Relaxed structures: InGaAl2Sb4

In InGaAl2Sb4, one Al atom in 8 (site 1 of 2) was replaced by Ge or Hg. All runs used one cell of 32 atoms, in which the atoms and the lattice relaxed.

InGaAl2Sb4 (Pm), relaxed in PBE (VASP):
{"group": "Pm", "cell": {"a": 7.341, "b": 4.456, "c": 7.722, "beta": 90.05}, "sites": [["Al", "1a", 0.4996, 0, 0.6684], ["Al", "1a", 0.9998, 0, 0.3362], ["Ga", "1b", 0.9991, 0.5, 0.8287], ["In", "1b", 0.4971, 0.5, 0.1661], ["Sb", "1a", 0.1288, 0, 0.6671], ["Sb", "1a", 0.6334, 0, 0.3476], ["Sb", "1b", 0.1084, 0.5, 0.1646], ["Sb", "1b", 0.6298, 0.5, 0.8213]]}

Ge substituting for Al (site 1 of 2) in InGaAl2Sb4 (Pm), 1 in 8, relaxed in PBE (VASP):
32
Lattice="-7.3371 0 7.7803 7.3293 0 7.7729 7.3332 8.935 -0.0037" pbc="T T T"
Sb 4.615 6.702 1.394
Sb 0.944 0 2.597
Al 3.662 4.471 2.579
Sb -2.696 0 5.071
Sb 4.604 0 5.079
Al 0.003 4.471 5.149
Sb 4.644 4.468 5.063
Al 7.336 4.464 5.145
Al 0.006 0 5.157
In -3.682 2.234 6.486
Sb 0.79 2.239 6.485
In 3.649 2.253 6.495
Sb 0.787 6.676 6.535
In 3.651 6.701 6.482
Sb 8.124 6.696 6.482
In 10.983 6.682 6.492
Ga 7.322 2.236 9.131
Ga -0.01 2.251 9.088
Ga -0.011 6.699 9.135
Ga 7.323 6.684 9.084
Sb -2.724 2.241 9.166
Sb 4.611 2.233 9.171
Sb 4.609 6.694 9.162
Al -3.661 0 10.346
Sb 0.925 0 10.302
Al 3.655 0 10.354
Sb 0.939 4.456 10.372
Al 3.658 4.464 10.356
Sb 8.272 4.479 10.368
Sb 4.64 4.467 12.84
Ge 0.003 0 12.927
Sb 0.784 2.259 14.311

Hg substituting for Al (site 1 of 2) in InGaAl2Sb4 (Pm), 1 in 8, relaxed in PBE (VASP):
32
Lattice="-7.3604 0 7.7685 7.3613 0 7.7694 7.3608 8.9019 0.0004" pbc="T T T"
Sb 4.652 6.662 1.372
Sb 0.906 0 2.565
Al 3.685 4.45 2.58
Sb -2.735 0 5.067
Al -0.034 0 5.132
Sb 4.585 0 5.06
Sb 4.678 4.43 5.068
Al 7.37 4.434 5.164
Al 0.009 4.468 5.164
Sb 0.765 2.228 6.471
In 3.612 2.215 6.484
In -3.696 2.257 6.51
In 3.665 6.645 6.51
Sb 8.125 6.674 6.471
In 10.973 6.687 6.484
Sb 0.835 6.61 6.557
Ga 0.012 2.209 9.078
Sb 4.652 2.24 9.141
Ga 7.369 2.27 9.112
Ga 0.008 6.632 9.112
Ga 7.373 6.693 9.078
Sb -2.708 2.214 9.174
Sb 4.653 6.688 9.175
Sb 1 0 10.255
Al 3.704 0 10.31
Al 3.686 4.451 10.349
Al -3.732 0 10.352
Sb 0.957 4.419 10.378
Sb 8.318 4.483 10.378
Sb 4.678 4.471 12.837
Hg 0.029 0 12.896
Sb 0.835 2.292 14.326
